Relaxed structures: Bi2VAsO8

Biaxial strain was applied to Bi2VAsO8 in the (110) plane. Positive strain is tensile. Indices refer to the conventional cell of the ordered crystal (I-4). The atoms and the rest of the lattice relaxed, so that the only stress is the imposed one.

Bi2VAsO8 (I-4), -0.8% biaxial strain in the (110) plane, relaxed in PBE (GPAW):
{"group": "C2", "cell": {"a": 7.245, "b": 11.716, "c": 5.138, "beta": 134.29}, "sites": [["As", "2b", 0, 0.2503, 0.5], ["Bi", "2a", 0, 0.0005, 0], ["Bi", "2b", 0, 0.7493, 0.5], ["O", "4c", 0.1408, 0.5787, 0.8879], ["O", "4c", 0.1445, 0.1703, 0.3986], ["O", "4c", 0.2435, 0.3282, 0.887], ["O", "4c", 0.2499, 0.4228, 0.3892], ["V", "2a", 0, 0.4998, 0]]}

Bi2VAsO8 (I-4), +0.8% biaxial strain in the (110) plane, relaxed in PBE (GPAW):
{"group": "C2", "cell": {"a": 7.25, "b": 11.905, "c": 5.137, "beta": 134.23}, "sites": [["As", "2b", 0, 0.7499, 0.5], ["Bi", "2a", 0, 0.9995, 0], ["Bi", "2b", 0, 0.2518, 0.5], ["O", "4c", 0.1408, 0.4218, 0.8865], ["O", "4c", 0.1442, 0.829, 0.3977], ["O", "4c", 0.2441, 0.6731, 0.8866], ["O", "4c", 0.2492, 0.5757, 0.3873], ["V", "2a", 0, 0.4995, 0]]}

Bi2VAsO8 (I-4), +1.6% biaxial strain in the (110) plane, relaxed in PBE (GPAW) (doubtful):
{"group": "C2", "cell": {"a": 7.204, "b": 12.0, "c": 5.106, "beta": 133.41}, "sites": [["As", "2a", 0, 0.75, 0], ["Bi", "2a", 0, 0.2557, 0], ["Bi", "2b", 0, 0.999, 0.5], ["O", "4c", 0.1423, 0.4203, 0.3837], ["O", "4c", 0.1445, 0.8302, 0.8968], ["O", "4c", 0.2431, 0.6751, 0.3836], ["O", "4c", 0.2451, 0.5731, 0.8805], ["V", "2b", 0, 0.4979, 0.5]]}

Bi2VAsO8 (I-4), +1.6% biaxial strain in the (110) plane, other dimensions held, relaxed in PBE (GPAW):
{"group": "C2", "cell": {"a": 7.303, "b": 12.0, "c": 5.206, "beta": 134.54}, "sites": [["As", "2b", 0, 0.7503, 0.5], ["Bi", "2a", 0, 0.0001, 0], ["Bi", "2b", 0, 0.2505, 0.5], ["O", "4c", 0.1378, 0.4241, 0.3885], ["O", "4c", 0.1419, 0.8267, 0.8861], ["O", "4c", 0.2456, 0.6726, 0.6019], ["O", "4c", 0.2486, 0.0764, 0.8883], ["V", "2a", 0, 0.4995, 0]]}
